Relaxed structures: Mn5Fe

Shear strain was applied to Mn5Fe between [11-20] and [1-100]. The strain is the decrease of the right angle between them, in hundredths of a radian. Indices refer to the conventional cell of the ordered crystal (P-62m). On the hexagonal axes of the simpler crystal in which Mn and Fe aren't told apart, [11-20] is of the type <10-10> and [1-100] is of the type <11-20>. Only the atoms relaxed in the strained cells.

Mn5Fe (P-62m), relaxed in TM (VASP):
{"group": "P-62m", "cell": {"a": 4.25, "c": 3.961}, "sites": [["Fe", "1a", 0, 0, 0], ["Mn", "2c", "1/3", "2/3", 0], ["Mn", "3g", 0, 0.3315, 0.5]]}

Mn5Fe (P-62m), relaxed in HISS (our DFT code):
{"group": "P-62m", "cell": {"a": 4.192, "c": 3.858}, "sites": [["Fe", "1a", 0, 0, 0], ["Mn", "2c", "1/3", "2/3", 0], ["Mn", "3g", 0, 0.3333, 0.5]]}

Mn5Fe (P-62m), +1.12% shear strain between [11-20] and [1-100], relaxed in r2SCAN (our DFT code):
{"group": "Pm", "cell": {"a": 4.235, "b": 3.942, "c": 4.255, "beta": 119.52}, "sites": [["Fe", "1a", 0.9982, 0, 0.9991], ["Mn", "1a", 0.3307, 0, 0.665], ["Mn", "1a", 0.664, 0, 0.3325], ["Mn", "1b", 0.002, 0.5, 0.3326], ["Mn", "1b", 0.3342, 0.5, 0.0009], ["Mn", "1b", 0.6709, 0.5, 0.6699]]}

Mn5Fe (P-62m), +1.12% shear strain between [11-20] and [1-100], relaxed in PBEsol (our DFT code):
{"group": "Pm", "cell": {"a": 4.226, "b": 3.927, "c": 4.247, "beta": 119.52}, "sites": [["Fe", "1a", 0.9987, 0, 0.9994], ["Mn", "1a", 0.3315, 0, 0.6656], ["Mn", "1a", 0.6648, 0, 0.3327], ["Mn", "1b", 0.0015, 0.5, 0.3324], ["Mn", "1b", 0.3336, 0.5, 0.0007], ["Mn", "1b", 0.67, 0.5, 0.6692]]}

Mn5Fe (P-62m), +2.25% shear strain between [11-20] and [1-100], relaxed in r2SCAN (our DFT code):
{"group": "Pm", "cell": {"a": 4.214, "b": 3.942, "c": 4.256, "beta": 119.03}, "sites": [["Fe", "1a", 0.9965, 0, 0.9984], ["Mn", "1a", 0.3281, 0, 0.6635], ["Mn", "1a", 0.6615, 0, 0.3318], ["Mn", "1b", 0.0039, 0.5, 0.3334], ["Mn", "1b", 0.3366, 0.5, 0.0017], ["Mn", "1b", 0.6734, 0.5, 0.6713]]}

Mn5Fe (P-62m), +2.25% shear strain between [11-20] and [1-100], relaxed in PBEsol (our DFT code):
{"group": "Pm", "cell": {"a": 4.206, "b": 3.927, "c": 4.247, "beta": 119.03}, "sites": [["Fe", "1a", 0.9974, 0, 0.9989], ["Mn", "1a", 0.3296, 0, 0.6646], ["Mn", "1a", 0.663, 0, 0.3322], ["Mn", "1b", 0.0029, 0.5, 0.333], ["Mn", "1b", 0.3353, 0.5, 0.0012], ["Mn", "1b", 0.6718, 0.5, 0.6701]]}

Mn5Fe (P-62m), +2.25% shear strain between [11-20] and [1-100], relaxed in HISS (our DFT code):
{"group": "Pm", "cell": {"a": 4.151, "b": 3.858, "c": 4.192, "beta": 119.03}, "sites": [["Fe", "1a", 0.9802, 0, 0.001], ["Mn", "1a", 0.2564, 0, 0.6507], ["Mn", "1a", 0.6051, 0, 0.3492], ["Mn", "1b", 0.0468, 0.5, 0.3259], ["Mn", "1b", 0.3873, 0.5, 0.9993], ["Mn", "1b", 0.7241, 0.5, 0.6739]]}

Mn5Fe (P-62m), +3.38% shear strain between [11-20] and [1-100], relaxed in r2SCAN (our DFT code):
{"group": "Pm", "cell": {"a": 4.193, "b": 3.942, "c": 4.256, "beta": 118.54}, "sites": [["Fe", "1a", 0.9948, 0, 0.9976], ["Mn", "1a", 0.3255, 0, 0.662], ["Mn", "1a", 0.659, 0, 0.3312], ["Mn", "1b", 0.0058, 0.5, 0.3342], ["Mn", "1b", 0.339, 0.5, 0.0024], ["Mn", "1b", 0.676, 0.5, 0.6726]]}

Mn5Fe (P-62m), +3.38% shear strain between [11-20] and [1-100], relaxed in PBEsol (our DFT code):
{"group": "Pm", "cell": {"a": 4.185, "b": 3.927, "c": 4.248, "beta": 118.54}, "sites": [["Fe", "1a", 0.9961, 0, 0.9984], ["Mn", "1a", 0.3278, 0, 0.6636], ["Mn", "1a", 0.6612, 0, 0.3317], ["Mn", "1b", 0.0043, 0.5, 0.3336], ["Mn", "1b", 0.337, 0.5, 0.0017], ["Mn", "1b", 0.6736, 0.5, 0.6711]]}

Mn5Fe (P-62m), +3.38% shear strain between [11-20] and [1-100], relaxed in HSE06 (our DFT code):
{"group": "Pm", "cell": {"a": 4.161, "b": 3.888, "c": 4.223, "beta": 118.54}, "sites": [["Fe", "1a", 0.9946, 0, 0.9977], ["Mn", "1a", 0.3171, 0, 0.6563], ["Mn", "1a", 0.6521, 0, 0.3322], ["Mn", "1b", 0.0091, 0.5, 0.3352], ["Mn", "1b", 0.3453, 0.5, 0.0033], ["Mn", "1b", 0.6819, 0.5, 0.6753]]}
